Computed properties of Ba4SSe3 (Cmmm)

The starting structure is a calculated one from the Alexandria database (agm006013276).

How was it computed?
Structure relaxed by r2SCAN in our DFT code. Also run on that structure: the hybrid HSE06 (our DFT code). Relaxed separately: PBEsol (our DFT code) and the machine-learned potential PET-OMAD-S+D3(BJ).

Computing times, on virtual CPUs of a shared Intel Xeon server
Method | k-points | One run
r2SCAN (our DFT code) | 4×4×6 | 92 s on 1 CPU
PBEsol (our DFT code) | 4×4×6 | 85 s on 1 CPU
r2SCAN-L (VASP) | 4×4×6 | not given
r2SCAN+SOC (our DFT code) | 4×4×6 | 90 s on 2 CPUs
B1WC (VASP) | 2×2×3 | not given
HSE06 (our DFT code) | 2×2×3 | 57 s on 1 CPU
PET-OMAD-S+D3(BJ) | n/a | under 1 s on 1 CPU
One run is the wall time to compute the 8-atom cell from scratch, at fixed geometry with those k-points, plus any analysis of its bands, orbitals and charges, which differs between methods.

The formation energy's elemental references include the S8 molecule.

Where are the atoms?
data_Ba4SSe3
_symmetry_space_group_name_H-M 'Cmmm'
_symmetry_Int_Tables_number 65
_cell_length_a 9.324
_cell_length_b 13.184
_cell_length_c 4.661
_cell_angle_alpha 90
_cell_angle_beta 90
_cell_angle_gamma 90
loop_
_atom_site_label
_atom_site_fract_x
_atom_site_fract_y
_atom_site_fract_z
S1 0 0 0.5
Se1 0 0.5 0.5
Se2 0.25 0.25 0
Ba1 0.2447 0 0
Ba2 0 0.2473 0.5

What does the calculation predict?
Band gap (eV): r2SCAN gives 2.41, HSE06 gives 2.88, PBEsol gives 1.86
Formation energy (eV/atom): r2SCAN gives −2.399, PBEsol gives −2.090, PET-OMAD-S+D3(BJ) gives −2.101
Volume per atom (Å³): r2SCAN gives 35.81, PBEsol gives 34.25, PET-OMAD-S+D3(BJ) gives 33.10
Mean static permittivity: r2SCAN gives 12.7, PBEsol gives 14.2
Bulk modulus (GPa): PBEsol gives 42, PET-OMAD-S+D3(BJ) gives 44
Harmonic-mean hole mass (m_e): r2SCAN gives 0.55, PBEsol gives 0.48

In r2SCAN the gap is direct; the valence edge is mainly Se p; the conduction edge is mainly Ba d.

What is known of its stability?
At 0 K, r2SCAN finds no imaginary vibration at the zone centre.